Computed properties of MnNbO4 (Cmmm)

MnNbO4 was modelled from VNbO4 (Cmmm; itself made from NbO2 by substitution) by replacing V by Mn.

How was it computed?
PBEsol: plane-wave DFT (VASP), gave the structure
MACE-MPA-0: machine-learned potential, relaxed for itself

Computing times, on virtual CPUs of a shared server
Method | k-points | One run
PBEsol (VASP) | 8×8×12 | 3.1 min on 2 CPUs
MACE-MPA-0 | n/a | under 1 s on 1 CPU
One run is the wall time to compute the 6-atom cell from scratch, at fixed geometry with those k-points, plus any analysis of its bands, orbitals and charges, which differs between methods.

PBEsol often misses the gap of magnetic compounds like this one. The formation energy's elemental references include antiferromagnetic fcc Mn. Bulk MnNbO4 was computed with parallel spins. At its relaxed geometry under PBEsol, the lower of two antiparallel starts ends about 110 meV per magnetic atom lower, so the moment, gap and stability given are not the ground state's.

Where are the atoms?
The crystal is orthorhombic (Cmmm). Its primitive cell in fractional coordinates:
a, b, c = 4.745, 4.745, 2.965 Å; α, β, γ = 90°, 90°, 86.07°
O 0.3091 0.6909 0
O 0.8121 0.8121 0.5
O 0.6909 0.3091 0
O 0.1879 0.1879 0.5
Mn 0.5 0.5 0.5
Nb 0 0 0

Mn has 6 O at 1.93 to 2.16 Å; Nb has 6 O at 1.97 to 2.00 Å.

What does the calculation predict?
Formation energy (eV/atom): PBEsol gives −2.298
Spin moment per atom (μB): PBEsol gives 0.67
Volume per atom (Å³): PBEsol gives 11.10, MACE-MPA-0 gives 11.90
Bulk modulus (GPa): MACE-MPA-0 gives 157

It has no band gap in PBEsol.

What is known of its stability?
At 0 K, MACE-MPA-0 finds it unstable, with imaginary vibration at the zone centre (down to 46i cm⁻¹).